Relaxed structures: Hg5SeTe4

In Hg5SeTe4, one Hg atom in 15 (next to 4 Te) was replaced by Ga or Au. All runs used one cell of 30 atoms, in which the atoms and the lattice relaxed.

Hg5SeTe4 (I-4), relaxed in N12 (VASP):
{"group": "I-4", "cell": {"a": 10.253, "c": 6.498}, "sites": [["Hg", "2b", 0, 0, 0.5], ["Hg", "8g", 0.096, 0.6944, 0.013], ["Se", "2c", 0, 0.5, 0.25], ["Te", "8g", 0.1003, 0.2032, 0.7492]]}

Hg5SeTe4 (I-4), relaxed in HSE06 (our DFT code):
{"group": "I-4", "cell": {"a": 10.25, "c": 6.494}, "sites": [["Hg", "2b", 0, 0, 0.5], ["Hg", "8g", 0.0959, 0.6943, 0.9864], ["Se", "2d", 0, 0.5, 0.75], ["Te", "8g", 0.1003, 0.2033, 0.2507]]}

Ga substituting for Hg (next to 4 Te) in Hg5SeTe4 (I-4), 1 in 15, relaxed in r2SCAN (our DFT code):
{"group": "I-4", "cell": {"a": 10.264, "c": 19.465}, "sites": [["Ga", "2b", 0, 0, 0.5], ["Hg", "4e", 0, 0, 0.1652], ["Hg", "8g", 0.0873, 0.304, 0.338], ["Hg", "8g", 0.0972, 0.3049, 0.6719], ["Hg", "8g", 0.103, 0.3039, 0.0077], ["Se", "2d", 0, 0.5, 0.75], ["Se", "4f", 0, 0.5, 0.0825], ["Te", "8g", 0.0939, 0.7919, 0.9168], ["Te", "8g", 0.0949, 0.8096, 0.5791], ["Te", "8g", 0.1036, 0.7955, 0.2469]]}

Ga substituting for Hg (next to 4 Te) in Hg5SeTe4 (I-4), 1 in 15, relaxed in PBEsol (our DFT code):
{"group": "I-4", "cell": {"a": 10.166, "c": 19.271}, "sites": [["Ga", "2b", 0, 0, 0.5], ["Hg", "4e", 0, 0, 0.1656], ["Hg", "8g", 0.0886, 0.3042, 0.3378], ["Hg", "8g", 0.097, 0.3054, 0.6714], ["Hg", "8g", 0.1023, 0.3047, 0.0069], ["Se", "2d", 0, 0.5, 0.75], ["Se", "4f", 0, 0.5, 0.0827], ["Te", "8g", 0.0948, 0.793, 0.9169], ["Te", "8g", 0.0954, 0.808, 0.5798], ["Te", "8g", 0.1033, 0.7957, 0.2473]]}

Ga substituting for Hg (next to 4 Te) in Hg5SeTe4 (I-4), 1 in 15, relaxed in N12 (VASP):
{"group": "I-4", "cell": {"a": 10.255, "c": 19.444}, "sites": [["Ga", "2b", 0, 0, 0.5], ["Hg", "4e", 0, 0, 0.1654], ["Hg", "8g", 0.0888, 0.3043, 0.3375], ["Hg", "8g", 0.0984, 0.3054, 0.6713], ["Hg", "8g", 0.1028, 0.305, 0.0065], ["Se", "2d", 0, 0.5, 0.75], ["Se", "4f", 0, 0.5, 0.0827], ["Te", "8g", 0.0946, 0.81, 0.5793], ["Te", "8g", 0.0948, 0.7933, 0.9171], ["Te", "8g", 0.1034, 0.7961, 0.2472]]}

Ga substituting for Hg (next to 4 Te) in Hg5SeTe4 (I-4), 1 in 15, relaxed in HSE06 (our DFT code):
{"group": "I-4", "cell": {"a": 10.255, "c": 19.451}, "sites": [["Ga", "2b", 0, 0, 0.5], ["Hg", "4e", 0, 0, 0.1653], ["Hg", "8g", 0.0889, 0.3046, 0.3375], ["Hg", "8g", 0.0983, 0.3058, 0.6715], ["Hg", "8g", 0.1019, 0.3053, 0.0067], ["Se", "2d", 0, 0.5, 0.75], ["Se", "4f", 0, 0.5, 0.0828], ["Te", "8g", 0.095, 0.8093, 0.5793], ["Te", "8g", 0.0953, 0.7934, 0.9172], ["Te", "8g", 0.1033, 0.7962, 0.2473]]}

Au substituting for Hg (next to 4 Te) in Hg5SeTe4 (I-4), 1 in 15, relaxed in r2SCAN (our DFT code):
{"group": "I-4", "cell": {"a": 10.272, "c": 19.224}, "sites": [["Au", "2b", 0, 0, 0.5], ["Hg", "4e", 0, 0, 0.1677], ["Hg", "8g", 0.0897, 0.3041, 0.6697], ["Hg", "8g", 0.0955, 0.3066, 0.0022], ["Hg", "8g", 0.0979, 0.3034, 0.3396], ["Se", "2d", 0, 0.5, 0.75], ["Se", "4f", 0, 0.5, 0.0832], ["Te", "8g", 0.0973, 0.8043, 0.579], ["Te", "8g", 0.1012, 0.7963, 0.2504], ["Te", "8g", 0.1022, 0.7968, 0.9159]]}

Au substituting for Hg (next to 4 Te) in Hg5SeTe4 (I-4), 1 in 15, relaxed in PBEsol (our DFT code):
{"group": "I-4", "cell": {"a": 10.174, "c": 19.055}, "sites": [["Au", "2b", 0, 0, 0.5], ["Hg", "4e", 0, 0, 0.1675], ["Hg", "8g", 0.0903, 0.3046, 0.6696], ["Hg", "8g", 0.096, 0.307, 0.0022], ["Hg", "8g", 0.0979, 0.3038, 0.3392], ["Se", "2d", 0, 0.5, 0.75], ["Se", "4f", 0, 0.5, 0.0832], ["Te", "8g", 0.0973, 0.8046, 0.5792], ["Te", "8g", 0.1011, 0.7965, 0.2505], ["Te", "8g", 0.1022, 0.7969, 0.916]]}

Au substituting for Hg (next to 4 Te) in Hg5SeTe4 (I-4), 1 in 15, relaxed in N12 (VASP):
{"group": "I-4", "cell": {"a": 10.258, "c": 19.238}, "sites": [["Au", "2b", 0, 0, 0.5], ["Hg", "4e", 0, 0, 0.1674], ["Hg", "8g", 0.0909, 0.3045, 0.6693], ["Hg", "8g", 0.0969, 0.3068, 0.002], ["Hg", "8g", 0.0978, 0.3036, 0.3389], ["Se", "2d", 0, 0.5, 0.75], ["Se", "4f", 0, 0.5, 0.0831], ["Te", "8g", 0.0971, 0.8052, 0.5793], ["Te", "8g", 0.1013, 0.7969, 0.2503], ["Te", "8g", 0.1017, 0.797, 0.9162]]}

Au substituting for Hg (next to 4 Te) in Hg5SeTe4 (I-4), 1 in 15, relaxed in HSE06 (our DFT code):
{"group": "I-4", "cell": {"a": 10.193, "c": 19.405}, "sites": [["Au", "2b", 0, 0, 0.5], ["Hg", "4e", 0, 0, 0.1672], ["Hg", "8g", 0.0906, 0.3042, 0.6699], ["Hg", "8g", 0.098, 0.3074, 0.0022], ["Hg", "8g", 0.0996, 0.3038, 0.3394], ["Se", "2d", 0, 0.5, 0.75], ["Se", "4f", 0, 0.5, 0.083], ["Te", "8g", 0.0969, 0.804, 0.5801], ["Te", "8g", 0.1001, 0.7963, 0.2506], ["Te", "8g", 0.1014, 0.7966, 0.9162]]}
